Computed properties of In4Al2P5Sb (Pm)

This crystal was modelled from In4Al2P5As (Pm; itself made from InP by substitution) by replacing As by Sb.

The geometry is from PBEsol (VASP, 450 eV cutoff) under symmetry constraints. Single-point runs followed with the hybrid HSE06@PBE (GPAW) and SCAN (VASP). Values from the machine-learned potential PET-OMAD-S follow a separate relaxation.

Computing times, on virtual CPUs of a shared server
Method | k-points | One run
PBEsol (VASP) | 4×7×3 | not given
SCAN (VASP) | 4×7×3 | not given
HSE06@PBE (GPAW) | 2×4×2 | 3.4 min on 4 CPUs
PET-OMAD-S | n/a | under 1 s on 1 CPU
One run is the wall time to compute the 12-atom cell from scratch, at fixed geometry with those k-points, plus any analysis of its bands, orbitals and charges, which differs between methods.

The formation energy's elemental references include orthorhombic P.

The crystal is monoclinic (Pm). Its primitive cell in extended XYZ format, in Å:
12
Lattice="-0.0164 0 -7.1715 0 4.1243 0 10.1036 0 0.0008" pbc="T T T"
Al 10.034 0 -7.15
Al 3.299 0 -4.951
P 7.66 0 -7.111
P 0.927 0 -4.954
P 7.697 2.062 -3.619
P 4.136 2.062 -5.867
P 0.62 2.062 -1.084
Sb 4.161 0 -2.481
In 6.929 0 -2.364
In 0.126 2.062 -3.64
In 6.708 2.062 -5.963
In 3.158 2.062 -1.014

Property | Method and value
Band gap (eV) | PBEsol gives 0.27, HSE06@PBE gives 0.98, SCAN gives 0.60
Formation energy (eV/atom) | PBEsol gives −0.253, PET-OMAD-S gives −0.255
Volume per atom (Å³) | PBEsol gives 24.90, PET-OMAD-S gives 24.86
Bulk modulus (GPa) | PET-OMAD-S gives 64
Harmonic-mean electron mass (m_e) | SCAN gives 0.117
Harmonic-mean hole mass (m_e) | SCAN gives 0.22

The PBEsol gap is so narrow that the bands may be crossed or inverted. The tight-binding model GFN1-xTB has no result, as it failed a test of convergence.

At 0 K, PET-OMAD-S finds no imaginary vibration in a supercell of 24 atoms.